Computed properties of KNaBiNbO6 (F-43m)

KNaBiNbO6 was built from K2TaNbO6 (Pmm2; itself made from KNbO3 by substitution) by relaxing it anew from a structure of space group Fm-3m, then replacing Ta by Bi, then replacing 50% of the K by Na in an ordered pattern.

We optimised the atoms and lattice with plane-wave r2SCAN in VASP, keeping the symmetry. We then ran the hybrid HSE06@PBE (GPAW) on the result. For comparison we relaxed it with PBEsol (GPAW).

Computing times, on virtual CPUs of a shared server
Method | k-points | One run
r2SCAN (VASP) | 6×6×6 | not given
r2SCAN (GPAW) | 6×6×6 | 5.2 min on 8 CPUs
PBEsol (GPAW) | 6×6×6 | 3 min on 2 CPUs
revTPSS (VASP) | 6×6×6 | not given
HSE06@PBE (GPAW) | 3×3×3 | 1.9 min on 4 CPUs
One run is the wall time to compute the 10-atom cell from scratch, at fixed geometry with those k-points, plus any analysis of its bands, orbitals and charges, which differs between methods.

A machine-learned potential finds that this structure, once disturbed, distorts and gains at least 15 meV per atom. Spin-orbit coupling is left out of the properties listed below, though the crystal holds Bi.

{"space_group": "F-43m (No. 216)", "abc_angstrom": [8.11, 8.11, 8.11], "angles": [90, 90, 90], "sites": [["O", "24f", 0, 0, 0.2433], ["Na", "4d", 0.25, 0.25, 0.75], ["K", "4c", 0.25, 0.25, 0.25], ["Nb", "4a", 0, 0, 0], ["Bi", "4b", 0, 0, 0.5]]}

Nb has 6 O at 1.97 Å; Bi has 6 O at 2.08 Å.

At 0 K, the machine-learned potential MACE-MPA-0+D3(BJ) finds it unstable, with imaginary vibration at the zone centre (down to 112i cm⁻¹).

Property | Method and value
Band gap (eV) | r2SCAN gives 1.08, HSE06@PBE gives 2.43, PBEsol gives 0.79
Formation energy (eV/atom) | r2SCAN gives −1.998, PBEsol gives −1.853
Volume per atom (Å³) | r2SCAN gives 13.33, PBEsol gives 13.25
Harmonic-mean electron mass (m_e) | r2SCAN gives 0.261, PBEsol gives 0.265

In r2SCAN the gap is nearly direct; the valence edge is mainly O p; the conduction edge is mainly Bi s, O p and Nb d. In GPAW, r2SCAN gives a band gap of 1.21 eV.